Relaxed structures: Ti3Ni2Ga

In Ti3Ni2Ga, a fraction x of the Ga atoms was replaced by In. Every composition used one cell of 12 atoms with 2 of these sites, and the atoms and the lattice relaxed.

Ti3Ni2Ga (P4/mmm), relaxed in SOGGA11 (VASP):
{"group": "P4/mmm", "cell": {"a": 2.957, "c": 10.424}, "sites": [["Ga", "1d", 0.5, 0.5, 0.5], ["Ni", "2h", 0.5, 0.5, 0.1452], ["Ti", "1a", 0, 0, 0], ["Ti", "2g", 0, 0, 0.3143]]}

Ti6Ni4InGa (I4/mmm), relaxed in PBEsol (our DFT code):
{"group": "I4/mmm", "cell": {"a": 4.085, "c": 20.689}, "sites": [["Ga", "2a", 0, 0, 0], ["In", "2b", 0, 0, 0.5], ["Ni", "4e", 0, 0, 0.1807], ["Ni", "4e", 0, 0, 0.3199], ["Ti", "4d", 0, 0.5, 0.25], ["Ti", "8g", 0, 0.5, 0.0993]]}

Ti6Ni4InGa (I4/mmm), relaxed in SOGGA11 (VASP):
{"group": "I4/mmm", "cell": {"a": 4.223, "c": 21.301}, "sites": [["Ga", "2a", 0, 0, 0], ["In", "2b", 0, 0, 0.5], ["Ni", "4e", 0, 0, 0.1802], ["Ni", "4e", 0, 0, 0.3204], ["Ti", "4d", 0, 0.5, 0.25], ["Ti", "8g", 0, 0.5, 0.0989]]}

Ti6Ni4InGa (I4/mmm), relaxed in HISS (our DFT code):
{"group": "I4/mmm", "cell": {"a": 4.083, "c": 21.016}, "sites": [["Ga", "2a", 0, 0, 0], ["In", "2b", 0, 0, 0.5], ["Ni", "4e", 0, 0, 0.1843], ["Ni", "4e", 0, 0, 0.316], ["Ti", "4d", 0, 0.5, 0.25], ["Ti", "8g", 0, 0.5, 0.1]]}

Ti6Ni4InGa (I4/mmm), relaxed in HSE06 (our DFT code):
{"group": "I4/mmm", "cell": {"a": 4.107, "c": 20.929}, "sites": [["Ga", "2a", 0, 0, 0], ["In", "2b", 0, 0, 0.5], ["Ni", "4e", 0, 0, 0.1836], ["Ni", "4e", 0, 0, 0.317], ["Ti", "4d", 0, 0.5, 0.25], ["Ti", "8g", 0, 0.5, 0.0998]]}

Ti3Ni2In (P4/mmm), relaxed in r2SCAN (our DFT code):
{"group": "P4/mmm", "cell": {"a": 2.947, "c": 10.531}, "sites": [["In", "1d", 0.5, 0.5, 0.5], ["Ni", "2h", 0.5, 0.5, 0.1335], ["Ti", "1a", 0, 0, 0], ["Ti", "2g", 0, 0, 0.2918]]}

Ti3Ni2In (P4/mmm), relaxed in PBEsol (our DFT code):
{"group": "P4/mmm", "cell": {"a": 2.928, "c": 10.44}, "sites": [["In", "1d", 0.5, 0.5, 0.5], ["Ni", "2h", 0.5, 0.5, 0.1354], ["Ti", "1a", 0, 0, 0], ["Ti", "2g", 0, 0, 0.2922]]}

Ti3Ni2In (P4/mmm), relaxed in SOGGA11 (VASP):
{"group": "P4/mmm", "cell": {"a": 3.027, "c": 10.758}, "sites": [["In", "1d", 0.5, 0.5, 0.5], ["Ni", "2h", 0.5, 0.5, 0.1365], ["Ti", "1a", 0, 0, 0], ["Ti", "2g", 0, 0, 0.2926]]}

Ti3Ni2In (P4/mmm), relaxed in HISS (our DFT code):
{"group": "P4/mmm", "cell": {"a": 2.918, "c": 10.656}, "sites": [["In", "1d", 0.5, 0.5, 0.5], ["Ni", "2h", 0.5, 0.5, 0.1285], ["Ti", "1a", 0, 0, 0], ["Ti", "2g", 0, 0, 0.2922]]}
